Relaxed structures: ZrNb4Mn5

Films of ZrNb4Mn5 with (110) faces were cut to different thicknesses. Each has the bulk's composition, and bare surfaces. The in-plane lattice was held at the bulk's, and all atoms relaxed.

ZrNb4Mn5 (P4/mmm), relaxed in r2SCAN:
{"group": "P4/mmm", "cell": {"a": 3.071, "c": 15.421}, "sites": [["Mn", "1d", 0.5, 0.5, 0.5], ["Mn", "2h", 0.5, 0.5, 0.1093], ["Mn", "2h", 0.5, 0.5, 0.3041], ["Nb", "2g", 0, 0, 0.2027], ["Nb", "2g", 0, 0, 0.401], ["Zr", "1a", 0, 0, 0]]}

The (110) surface of ZrNb4Mn5 (P4/mmm), 4.3 Å film, spin-polarized, relaxed in PBEsol:
20
Lattice="15.2892 0 0 0 4.3069 0 0 0 15.1527" pbc="T T F"
Zr 0 2.153 6.344
Nb 3.133 2.153 6.441
Nb 6.152 2.153 6.438
Nb 9.137 2.153 6.438
Nb 12.156 2.153 6.441
Mn 1.698 0 6.788
Mn 4.657 0 6.78
Mn 7.645 0 6.777
Mn 10.632 0 6.78
Mn 13.591 0 6.788
Mn 1.698 2.153 8.365
Mn 4.657 2.153 8.373
Mn 7.645 2.153 8.376
Mn 10.632 2.153 8.373
Mn 13.591 2.153 8.365
Nb 3.133 0 8.712
Nb 6.152 0 8.715
Nb 9.137 0 8.715
Nb 12.156 0 8.712
Zr 0 0 8.808

The (110) surface of ZrNb4Mn5 (P4/mmm), 4.3 Å film, spin-polarized, relaxed in r2SCAN (doubtful):
20
Lattice="15.421 0 0 0 4.3423 0 0 0 15.1527" pbc="T T F"
Zr 0 2.171 6.331
Nb 3.154 2.171 6.348
Nb 6.204 2.171 6.331
Nb 9.217 2.171 6.331
Nb 12.267 2.171 6.348
Mn 1.743 0 6.721
Mn 4.711 0 6.701
Mn 7.71 0 6.704
Mn 10.71 0 6.701
Mn 13.678 0 6.721
Mn 1.743 2.171 8.431
Mn 7.71 2.171 8.449
Mn 13.678 2.171 8.431
Mn 4.711 2.171 8.452
Mn 10.71 2.171 8.452
Zr 0 0 8.821
Nb 3.154 0 8.805
Nb 6.204 0 8.822
Nb 9.217 0 8.822
Nb 12.267 0 8.805

The (110) surface of ZrNb4Mn5 (P4/mmm), 6.5 Å film, spin-polarized, relaxed in PBEsol:
30
Lattice="15.2892 0 0 0 4.3069 0 0 0 17.3055" pbc="T T F"
Zr 0 2.153 6.272
Nb 3.106 2.153 6.465
Nb 6.138 2.153 6.454
Nb 9.151 2.153 6.454
Nb 12.183 2.153 6.465
Mn 1.688 0 6.607
Mn 13.601 0 6.607
Mn 4.641 0 6.651
Mn 7.645 0 6.654
Mn 10.648 0 6.651
Zr 0 0 8.653
Nb 3.105 0 8.653
Nb 6.137 0 8.653
Nb 9.152 0 8.653
Nb 12.185 0 8.653
Mn 1.658 2.153 8.653
Mn 4.653 2.153 8.653
Mn 7.645 2.153 8.653
Mn 10.636 2.153 8.653
Mn 13.631 2.153 8.653
Mn 1.688 0 10.699
Mn 4.641 0 10.655
Mn 7.645 0 10.652
Mn 10.648 0 10.655
Mn 13.601 0 10.699
Nb 3.106 2.153 10.84
Nb 12.183 2.153 10.84
Nb 6.138 2.153 10.852
Nb 9.151 2.153 10.852
Zr 0 2.153 11.033

The (110) surface of ZrNb4Mn5 (P4/mmm), 6.5 Å film, spin-polarized, relaxed in r2SCAN (doubtful):
30
Lattice="15.421 0 0 0 4.3423 0 0 0 17.3055" pbc="T T F"
Zr 0 2.171 6.18
Nb 3.145 2.171 6.268
Nb 6.196 2.171 6.274
Nb 9.225 2.171 6.274
Nb 12.276 2.171 6.268
Mn 1.741 0 6.532
Mn 4.704 0 6.545
Mn 7.71 0 6.539
Mn 10.717 0 6.545
Mn 13.68 0 6.532
Zr 0 0 8.653
Nb 3.16 0 8.653
Nb 6.204 0 8.653
Nb 9.217 0 8.653
Nb 12.261 0 8.653
Mn 1.713 2.171 8.653
Mn 4.694 2.171 8.653
Mn 7.71 2.171 8.653
Mn 10.727 2.171 8.653
Mn 13.708 2.171 8.653
Mn 1.741 0 10.773
Mn 4.704 0 10.761
Mn 7.71 0 10.767
Mn 10.717 0 10.761
Mn 13.68 0 10.773
Nb 3.145 2.171 11.037
Nb 6.196 2.171 11.031
Nb 9.225 2.171 11.031
Nb 12.276 2.171 11.037
Zr 0 2.171 11.126

The (110) surface of ZrNb4Mn5 (P4/mmm), 8.6 Å film, spin-polarized, relaxed in PBEsol:
40
Lattice="15.2892 0 0 0 4.3069 0 0 0 19.4582" pbc="T T F"
Zr 0 2.153 6.265
Nb 3.116 2.153 6.487
Nb 6.144 2.153 6.49
Nb 9.145 2.153 6.49
Nb 12.174 2.153 6.487
Mn 1.703 0 6.581
Mn 13.586 0 6.581
Mn 4.632 0 6.67
Mn 7.645 0 6.683
Mn 10.657 0 6.67
Zr 0 0 8.607
Mn 1.64 2.153 8.593
Mn 4.636 2.153 8.63
Mn 7.645 2.153 8.633
Mn 10.653 2.153 8.63
Mn 13.649 2.153 8.593
Nb 3.094 0 8.666
Nb 6.131 0 8.664
Nb 9.158 0 8.664
Nb 12.195 0 8.666
Mn 4.636 0 10.828
Mn 7.645 0 10.826
Mn 10.653 0 10.828
Nb 3.094 2.153 10.792
Nb 6.131 2.153 10.794
Nb 9.158 2.153 10.794
Nb 12.195 2.153 10.792
Mn 1.64 0 10.865
Mn 13.649 0 10.865
Zr 0 2.153 10.851
Mn 4.632 2.153 12.789
Mn 7.645 2.153 12.776
Mn 10.657 2.153 12.789
Mn 1.703 2.153 12.877
Mn 13.586 2.153 12.877
Nb 3.116 0 12.971
Nb 6.144 0 12.969
Nb 9.145 0 12.969
Nb 12.174 0 12.971
Zr 0 0 13.194

The (110) surface of ZrNb4Mn5 (P4/mmm), 8.6 Å film, spin-polarized, relaxed in r2SCAN (doubtful):
40
Lattice="15.421 0 0 0 4.3423 0 0 0 19.4582" pbc="T T F"
Zr 0 2.171 6.187
Mn 1.712 0 6.45
Mn 13.709 0 6.45
Nb 3.132 2.171 6.402
Nb 6.185 2.171 6.41
Nb 9.236 2.171 6.41
Nb 12.289 2.171 6.402
Mn 4.685 0 6.526
Mn 7.71 0 6.52
Mn 10.736 0 6.526
Zr 0 0 8.603
Mn 1.668 2.171 8.561
Mn 4.679 2.171 8.606
Mn 7.71 2.171 8.6
Mn 10.742 2.171 8.606
Mn 13.753 2.171 8.561
Nb 3.121 0 8.678
Nb 6.186 0 8.677
Nb 9.235 0 8.677
Nb 12.3 0 8.678
Nb 3.121 2.171 10.78
Nb 6.186 2.171 10.781
Nb 9.235 2.171 10.781
Nb 12.3 2.171 10.78
Mn 1.668 0 10.897
Mn 4.679 0 10.852
Mn 7.71 0 10.858
Mn 10.742 0 10.852
Mn 13.753 0 10.897
Zr 0 2.171 10.855
Mn 4.685 2.171 12.932
Mn 7.71 2.171 12.938
Mn 10.736 2.171 12.932
Nb 6.185 0 13.048
Nb 9.236 0 13.048
Mn 1.712 2.171 13.008
Mn 13.709 2.171 13.008
Nb 3.132 0 13.057
Nb 12.289 0 13.057
Zr 0 0 13.271
